Relaxed structures: Zr5Pb3P

One point defect at a time was put into Zr5Pb3P: Zr vacancy (8-fold site); Zr vacancy (17-fold site). The perfect cell has 36 atoms. Its lattice was held, and the atoms relaxed.

A neutral Zr vacancy (8-fold site) in Zr5Pb3P (P63/mcm), 36-atom cell, relaxed in r2SCAN:
{"group": "P312", "cell": {"a": 8.683, "c": 12.097}, "sites": [["P", "1a", 0, 0, 0], ["P", "1b", 0, 0, 0.5], ["P", "2g", 0, 0, 0.2517], ["Pb", "6l", 0.0014, 0.401, 0.3742], ["Pb", "6l", 0.0089, 0.407, 0.8795], ["Zr", "1d", "1/3", "2/3", 0.5], ["Zr", "1e", "2/3", "1/3", 0], ["Zr", "1f", "2/3", "1/3", 0.5], ["Zr", "2h", "1/3", "2/3", 0.2453], ["Zr", "2i", "2/3", "1/3", 0.2498], ["Zr", "6l", 0.2447, 0.0053, 0.1279], ["Zr", "6l", 0.246, 0.0012, 0.624]]}

A neutral Zr vacancy (8-fold site) in Zr5Pb3P (P63/mcm), 36-atom cell, relaxed in PBEsol:
{"group": "P312", "cell": {"a": 8.621, "c": 11.884}, "sites": [["P", "1a", 0, 0, 0], ["P", "1b", 0, 0, 0.5], ["P", "2g", 0, 0, 0.252], ["Pb", "6l", 0.0012, 0.3998, 0.3742], ["Pb", "6l", 0.0097, 0.4064, 0.88], ["Zr", "1d", "1/3", "2/3", 0.5], ["Zr", "1e", "2/3", "1/3", 0], ["Zr", "1f", "2/3", "1/3", 0.5], ["Zr", "2h", "1/3", "2/3", 0.2456], ["Zr", "2i", "2/3", "1/3", 0.2494], ["Zr", "6l", 0.2458, 0.0057, 0.1277], ["Zr", "6l", 0.247, 0.0008, 0.6244]]}

A neutral Zr vacancy (17-fold site) in Zr5Pb3P (P63/mcm), 36-atom cell, relaxed in r2SCAN:
{"group": "Amm2", "cell": {"a": 12.097, "b": 15.04, "c": 8.683}, "sites": [["P", "4c", 0.1195, 0, 0.9999], ["P", "4c", 0.3735, 0, 0.0023], ["Pb", "2a", 0, 0, 0.4071], ["Pb", "2b", 0.5, 0, 0.402], ["Pb", "4c", 0.2476, 0, 0.603], ["Pb", "4d", 0, 0.189, 0.7955], ["Pb", "4e", 0.5, 0.199, 0.8005], ["Pb", "8f", 0.2505, 0.2, 0.1987], ["Zr", "2b", 0.5, 0, 0.7575], ["Zr", "4c", 0.2483, 0, 0.2487], ["Zr", "4d", 0, 0.1235, 0.1259], ["Zr", "4e", 0.5, 0.1226, 0.1241], ["Zr", "8f", 0.1243, 0.1688, 0.4936], ["Zr", "8f", 0.2462, 0.1199, 0.8786], ["Zr", "8f", 0.375, 0.1666, 0.4994]]}

A neutral Zr vacancy (17-fold site) in Zr5Pb3P (P63/mcm), 36-atom cell, relaxed in PBEsol:
{"group": "Amm2", "cell": {"a": 11.884, "b": 14.932, "c": 8.621}, "sites": [["P", "4c", 0.1278, 0, 0.9969], ["P", "4c", 0.3849, 0, 0.0046], ["Pb", "2a", 0, 0, 0.5981], ["Pb", "2b", 0.5, 0, 0.593], ["Pb", "4c", 0.2535, 0, 0.3969], ["Pb", "4d", 0, 0.1987, 0.1988], ["Pb", "4e", 0.5, 0.1872, 0.2037], ["Pb", "8f", 0.249, 0.1994, 0.8016], ["Zr", "2a", 0, 0, 0.2422], ["Zr", "4c", 0.255, 0, 0.7518], ["Zr", "4d", 0, 0.1226, 0.8755], ["Zr", "4e", 0.5, 0.1254, 0.8714], ["Zr", "8f", 0.1251, 0.1665, 0.5001], ["Zr", "8f", 0.2542, 0.1205, 0.1219], ["Zr", "8f", 0.3757, 0.1698, 0.5066]]}
